Relaxed structures: CdAl2O4

In CdAl2O4, one Cd atom in 4 was replaced by In or Tl. All runs used one cell of 28 atoms, in which the atoms and the lattice relaxed.

In substituting for Cd in CdAl2O4 (I41/amd), 1 in 4, spin-polarized, relaxed in PBE (VASP):
{"group": "P-4m2", "cell": {"a": 6.012, "c": 8.502}, "sites": [["Al", "4j", 0, 0.25, 0.1234], ["Al", "4k", 0.2535, 0.5, 0.3752], ["Cd", "1b", 0.5, 0.5, 0], ["Cd", "2g", 0, 0.5, 0.7503], ["In", "1d", 0, 0, 0.5], ["O", "4j", 0, 0.2087, 0.8956], ["O", "4j", 0, 0.2887, 0.3574], ["O", "4k", 0.2081, 0.5, 0.1476], ["O", "4k", 0.2913, 0.5, 0.6043]]}

Tl substituting for Cd in CdAl2O4 (I41/amd), 1 in 4, spin-polarized, relaxed in PBE (VASP):
{"group": "P-4m2", "cell": {"a": 6.033, "c": 8.531}, "sites": [["Al", "4j", 0, 0.2512, 0.1221], ["Al", "4k", 0.2529, 0.5, 0.3729], ["Cd", "1b", 0.5, 0.5, 0], ["Cd", "2g", 0, 0.5, 0.7501], ["O", "4j", 0, 0.2088, 0.8955], ["O", "4j", 0, 0.2978, 0.3498], ["O", "4k", 0.2094, 0.5, 0.1434], ["O", "4k", 0.2914, 0.5, 0.6046], ["Tl", "1d", 0, 0, 0.5]]}
